Relaxed structures: IrCo3Ru2

Films of IrCo3Ru2 with (10-10) faces were cut to different thicknesses. Each has the bulk's composition, and bare surfaces. Indices refer to the conventional cell of the ordered crystal (P-3m1). The in-plane lattice was held at the bulk's, and all atoms relaxed.

IrCo3Ru2 (P-3m1), spin-polarized, relaxed in PBEsol:
{"group": "P-3m1", "cell": {"a": 2.615, "c": 12.405}, "sites": [["Co", "1a", 0, 0, 0], ["Co", "2d", "1/3", "2/3", 0.1547], ["Ir", "1b", 0, 0, 0.5], ["Ru", "2d", "1/3", "2/3", 0.6789]]}

The (10-10) surface of IrCo3Ru2 (P-3m1), 4.5 Å film, spin-polarized, relaxed in PBEsol:
12
Lattice="2.6151 0 0 0 12.4051 0 0 0 16.7747" pbc="T T F"
Ru 0 8.363 6.659
Co 0 1.92 6.842
Ir 1.308 6.211 7.242
Co 1.308 0.009 7.41
Co 0 10.449 7.925
Ru 0 4.043 7.959
Co 1.308 1.956 8.85
Ru 1.308 8.362 8.816
Co 0 12.397 9.365
Ir 0 6.194 9.532
Co 1.308 10.485 9.932
Ru 1.308 4.042 10.116

The (10-10) surface of IrCo3Ru2 (P-3m1), 6.8 Å film, spin-polarized, relaxed in PBEsol:
18
Lattice="2.6151 0 0 0 12.4051 0 0 0 19.0394" pbc="T T F"
Ru 0 8.361 6.591
Co 0 1.833 6.864
Ir 1.308 6.217 7.243
Co 1.308 12.373 7.505
Ru 0 4.016 7.959
Co 0 10.431 8.049
Ru 1.308 8.405 8.773
Co 1.308 1.961 8.87
Co 0 0 9.52
Ir 0 6.203 9.52
Co 1.308 10.444 10.17
Ru 1.308 4 10.266
Co 0 1.974 10.991
Ru 0 8.389 11.081
Co 1.308 0.032 11.535
Ir 1.308 6.188 11.797
Co 0 10.572 12.175
Ru 0 4.044 12.449

The (10-10) surface of IrCo3Ru2 (P-3m1), 9.1 Å film, spin-polarized, relaxed in PBEsol:
24
Lattice="2.6151 0 0 0 12.4051 0 0 0 21.3042" pbc="T T F"
Ru 0 8.36 6.556
Co 0 1.822 6.907
Ir 1.308 6.201 7.205
Co 1.308 12.36 7.589
Ru 0 4.003 7.96
Co 0 10.428 8.13
Ru 1.308 8.392 8.704
Co 1.308 1.929 8.909
Ir 0 6.196 9.521
Co 0 0.002 9.604
Ru 1.308 4.023 10.232
Co 1.308 10.428 10.222
Co 0 1.977 11.082
Ru 0 8.382 11.072
Co 1.308 12.403 11.701
Ir 1.308 6.209 11.783
Co 0 10.476 12.395
Ru 0 4.013 12.6
Co 1.308 1.977 13.174
Ru 1.308 8.402 13.345
Co 0 0.046 13.715
Ir 0 6.204 14.099
Co 1.308 10.583 14.397
Ru 1.308 4.045 14.748
